Relaxed structures: TaSe2

A uniaxial stress strained TaSe2 along [11-20]. Positive strain is tensile. The atoms and the rest of the lattice relaxed, so that the only stress is the imposed one.

TaSe2 (P63/mmc), relaxed in r2SCAN+D3(BJ) (VASP):
{"group": "P6_3/mmc", "cell": {"a": 3.469, "c": 25.217}, "sites": [["Se", "4f", "1/3", "2/3", 0.065], ["Se", "4f", "1/3", "2/3", 0.6845], ["Ta", "2a", 0, 0, 0], ["Ta", "2b", 0, 0, 0.25]]}

TaSe2 (P63/mmc), relaxed in rev-vdW-DF2 (VASP):
{"group": "P6_3/mmc", "cell": {"a": 3.456, "c": 25.156}, "sites": [["Se", "4f", "1/3", "2/3", 0.0666], ["Se", "4f", "1/3", "2/3", 0.6834], ["Ta", "2a", 0, 0, 0], ["Ta", "2b", 0, 0, 0.25]]}

TaSe2 (P63/mmc), -0.8% uniaxial strain along [11-20], relaxed in r2SCAN+D3(BJ) (VASP):
{"group": "Cmcm", "cell": {"a": 3.442, "b": 6.021, "c": 25.248}, "sites": [["Se", "8f", 0, 0.3324, 0.0651], ["Se", "8f", 0, 0.3349, 0.6845], ["Ta", "4a", 0, 0, 0], ["Ta", "4c", 0, 0.0022, 0.75]]}

TaSe2 (P63/mmc), -0.8% uniaxial strain along [11-20], relaxed in rev-vdW-DF2 (VASP):
{"group": "Cmcm", "cell": {"a": 3.429, "b": 5.996, "c": 25.199}, "sites": [["Se", "8f", 0, 0.3324, 0.0667], ["Se", "8f", 0, 0.3352, 0.6833], ["Ta", "4a", 0, 0, 0], ["Ta", "4c", 0, 0.0025, 0.75]]}

TaSe2 (P63/mmc), -1.6% uniaxial strain along [11-20], relaxed in r2SCAN+D3(BJ) (VASP):
{"group": "Cmcm", "cell": {"a": 3.414, "b": 6.032, "c": 25.283}, "sites": [["Se", "8f", 0, 0.3315, 0.0652], ["Se", "8f", 0, 0.3376, 0.6844], ["Ta", "4a", 0, 0, 0], ["Ta", "4c", 0, 0.0055, 0.75]]}

TaSe2 (P63/mmc), -1.6% uniaxial strain along [11-20], relaxed in rev-vdW-DF2 (VASP):
{"group": "Cmcm", "cell": {"a": 3.401, "b": 6.006, "c": 25.236}, "sites": [["Se", "8f", 0, 0.3315, 0.0668], ["Se", "8f", 0, 0.337, 0.6832], ["Ta", "4a", 0, 0, 0], ["Ta", "4c", 0, 0.005, 0.75]]}

TaSe2 (P63/mmc), -2.4% uniaxial strain along [11-20], relaxed in r2SCAN+D3(BJ) (VASP):
{"group": "Cmcm", "cell": {"a": 3.386, "b": 6.043, "c": 25.328}, "sites": [["Se", "8f", 0, 0.3304, 0.0653], ["Se", "8f", 0, 0.3439, 0.6844], ["Ta", "4a", 0, 0, 0], ["Ta", "4c", 0, 0.0124, 0.75]]}

TaSe2 (P63/mmc), -2.4% uniaxial strain along [11-20], relaxed in rev-vdW-DF2 (VASP):
{"group": "Cmcm", "cell": {"a": 3.373, "b": 6.016, "c": 25.284}, "sites": [["Se", "8f", 0, 0.3305, 0.0668], ["Se", "8f", 0, 0.3416, 0.6832], ["Ta", "4a", 0, 0, 0], ["Ta", "4c", 0, 0.0103, 0.75]]}

TaSe2 (P63/mmc), -2.4% uniaxial strain along [11-20], other dimensions held, relaxed in r2SCAN+D3(BJ) (VASP):
{"group": "Cmcm", "cell": {"a": 3.386, "b": 6.009, "c": 25.216}, "sites": [["Se", "8f", 0, 0.331, 0.0657], ["Se", "8f", 0, 0.3412, 0.684], ["Ta", "4a", 0, 0, 0], ["Ta", "4c", 0, 0.0092, 0.75]]}

TaSe2 (P63/mmc), -2.4% uniaxial strain along [11-20], other dimensions held, relaxed in rev-vdW-DF2 (VASP):
{"group": "Cmcm", "cell": {"a": 3.373, "b": 5.987, "c": 25.156}, "sites": [["Se", "8f", 0, 0.3309, 0.0673], ["Se", "8f", 0, 0.3404, 0.6828], ["Ta", "4a", 0, 0, 0], ["Ta", "4c", 0, 0.0088, 0.75]]}
